Relaxed structures: LuSb2O4Cl

Biaxial strain was applied to LuSb2O4Cl in the (100) plane. Positive strain is tensile. Indices refer to the conventional cell of the ordered crystal (P4/mmm). The atoms and the rest of the lattice relaxed, so that the only stress is the imposed one.

LuSb2O4Cl (P4/mmm), relaxed in MS0 (VASP):
{"group": "P4/mmm", "cell": {"a": 3.747, "c": 8.698}, "sites": [["Cl", "1b", 0, 0, 0.5], ["Lu", "1a", 0, 0, 0], ["O", "4i", 0, 0.5, 0.1569], ["Sb", "2h", 0.5, 0.5, 0.279]]}

LuSb2O4Cl (P4/mmm), +0.8% biaxial strain in the (100) plane, relaxed in r2SCAN (our DFT code):
{"group": "Pmmm", "cell": {"a": 3.722, "b": 3.774, "c": 8.824}, "sites": [["Cl", "1c", 0, 0, 0.5], ["Lu", "1a", 0, 0, 0], ["O", "2r", 0, 0.5, 0.1539], ["O", "2s", 0.5, 0, 0.1559], ["Sb", "2t", 0.5, 0.5, 0.2747]]}

LuSb2O4Cl (P4/mmm), +0.8% biaxial strain in the (100) plane, relaxed in PBEsol (our DFT code):
{"group": "Pmmm", "cell": {"a": 3.713, "b": 3.766, "c": 8.651}, "sites": [["Cl", "1c", 0, 0, 0.5], ["Lu", "1a", 0, 0, 0], ["O", "2r", 0, 0.5, 0.156], ["O", "2s", 0.5, 0, 0.1582], ["Sb", "2t", 0.5, 0.5, 0.2805]]}

LuSb2O4Cl (P4/mmm), +0.8% biaxial strain in the (100) plane, relaxed in r2SCAN+D3(BJ) (our DFT code):
{"group": "Pmmm", "cell": {"a": 3.711, "b": 3.763, "c": 8.727}, "sites": [["Cl", "1c", 0, 0, 0.5], ["Lu", "1a", 0, 0, 0], ["O", "2r", 0, 0.5, 0.1552], ["O", "2s", 0.5, 0, 0.1573], ["Sb", "2t", 0.5, 0.5, 0.2773]]}

LuSb2O4Cl (P4/mmm), +0.8% biaxial strain in the (100) plane, relaxed in MS0 (VASP):
{"group": "Pmmm", "cell": {"a": 3.729, "b": 3.777, "c": 8.773}, "sites": [["Cl", "1c", 0, 0, 0.5], ["Lu", "1a", 0, 0, 0], ["O", "2r", 0, 0.5, 0.1547], ["O", "2s", 0.5, 0, 0.1567], ["Sb", "2t", 0.5, 0.5, 0.2769]]}

LuSb2O4Cl (P4/mmm), +1.6% biaxial strain in the (100) plane, relaxed in r2SCAN (our DFT code):
{"group": "Pmmm", "cell": {"a": 3.701, "b": 3.804, "c": 8.895}, "sites": [["Cl", "1c", 0, 0, 0.5], ["Lu", "1a", 0, 0, 0], ["O", "2r", 0, 0.5, 0.152], ["O", "2s", 0.5, 0, 0.156], ["Sb", "2t", 0.5, 0.5, 0.273]]}

LuSb2O4Cl (P4/mmm), +1.6% biaxial strain in the (100) plane, relaxed in PBEsol (our DFT code):
{"group": "Pmmm", "cell": {"a": 3.691, "b": 3.796, "c": 8.72}, "sites": [["Cl", "1c", 0, 0, 0.5], ["Lu", "1a", 0, 0, 0], ["O", "2r", 0, 0.5, 0.154], ["O", "2s", 0.5, 0, 0.1583], ["Sb", "2t", 0.5, 0.5, 0.2787]]}

LuSb2O4Cl (P4/mmm), +1.6% biaxial strain in the (100) plane, relaxed in r2SCAN+D3(BJ) (our DFT code):
{"group": "Pmmm", "cell": {"a": 3.689, "b": 3.793, "c": 8.796}, "sites": [["Cl", "1c", 0, 0, 0.5], ["Lu", "1a", 0, 0, 0], ["O", "2r", 0, 0.5, 0.1533], ["O", "2s", 0.5, 0, 0.1574], ["Sb", "2t", 0.5, 0.5, 0.2757]]}

LuSb2O4Cl (P4/mmm), +2.4% biaxial strain in the (100) plane, relaxed in r2SCAN (our DFT code):
{"group": "Pmmm", "cell": {"a": 3.679, "b": 3.834, "c": 8.965}, "sites": [["Cl", "1c", 0, 0, 0.5], ["Lu", "1a", 0, 0, 0], ["O", "2r", 0, 0.5, 0.1501], ["O", "2s", 0.5, 0, 0.156], ["Sb", "2t", 0.5, 0.5, 0.2713]]}

LuSb2O4Cl (P4/mmm), +2.4% biaxial strain in the (100) plane, relaxed in PBEsol (our DFT code):
{"group": "Pmmm", "cell": {"a": 3.67, "b": 3.826, "c": 8.789}, "sites": [["Cl", "1c", 0, 0, 0.5], ["Lu", "1a", 0, 0, 0], ["O", "2r", 0, 0.5, 0.1521], ["O", "2s", 0.5, 0, 0.1584], ["Sb", "2t", 0.5, 0.5, 0.277]]}

LuSb2O4Cl (P4/mmm), +2.4% biaxial strain in the (100) plane, relaxed in r2SCAN+D3(BJ) (our DFT code):
{"group": "Pmmm", "cell": {"a": 3.667, "b": 3.823, "c": 8.865}, "sites": [["Cl", "1c", 0, 0, 0.5], ["Lu", "1a", 0, 0, 0], ["O", "2r", 0, 0.5, 0.1514], ["O", "2s", 0.5, 0, 0.1575], ["Sb", "2t", 0.5, 0.5, 0.274]]}

LuSb2O4Cl (P4/mmm), +2.4% biaxial strain in the (100) plane, relaxed in MS0 (VASP):
{"group": "Pmmm", "cell": {"a": 3.692, "b": 3.837, "c": 8.912}, "sites": [["Cl", "1c", 0, 0, 0.5], ["Lu", "1a", 0, 0, 0], ["O", "2r", 0, 0.5, 0.1507], ["O", "2s", 0.5, 0, 0.1564], ["Sb", "2t", 0.5, 0.5, 0.273]]}

LuSb2O4Cl (P4/mmm), +2.4% biaxial strain in the (100) plane, other dimensions held, relaxed in r2SCAN (our DFT code):
{"group": "Pmmm", "cell": {"a": 3.745, "b": 3.834, "c": 8.965}, "sites": [["Cl", "1c", 0, 0, 0.5], ["Lu", "1a", 0, 0, 0], ["O", "2r", 0, 0.5, 0.151], ["O", "2s", 0.5, 0, 0.1542], ["Sb", "2t", 0.5, 0.5, 0.2699]]}

LuSb2O4Cl (P4/mmm), +2.4% biaxial strain in the (100) plane, other dimensions held, relaxed in PBEsol (our DFT code):
{"group": "Pmmm", "cell": {"a": 3.736, "b": 3.826, "c": 8.789}, "sites": [["Cl", "1c", 0, 0, 0.5], ["Lu", "1a", 0, 0, 0], ["O", "2r", 0, 0.5, 0.1531], ["O", "2s", 0.5, 0, 0.1565], ["Sb", "2t", 0.5, 0.5, 0.2754]]}

LuSb2O4Cl (P4/mmm), +2.4% biaxial strain in the (100) plane, other dimensions held, relaxed in r2SCAN+D3(BJ) (our DFT code):
{"group": "Pmmm", "cell": {"a": 3.733, "b": 3.823, "c": 8.865}, "sites": [["Cl", "1c", 0, 0, 0.5], ["Lu", "1a", 0, 0, 0], ["O", "2r", 0, 0.5, 0.1523], ["O", "2s", 0.5, 0, 0.1556], ["Sb", "2t", 0.5, 0.5, 0.2725]]}

LuSb2O4Cl (P4/mmm), +2.4% biaxial strain in the (100) plane, other dimensions held, relaxed in MS0 (VASP):
{"group": "Pmmm", "cell": {"a": 3.747, "b": 3.837, "c": 8.912}, "sites": [["Cl", "1c", 0, 0, 0.5], ["Lu", "1a", 0, 0, 0], ["O", "2r", 0, 0.5, 0.1514], ["O", "2s", 0.5, 0, 0.1547], ["Sb", "2t", 0.5, 0.5, 0.2717]]}
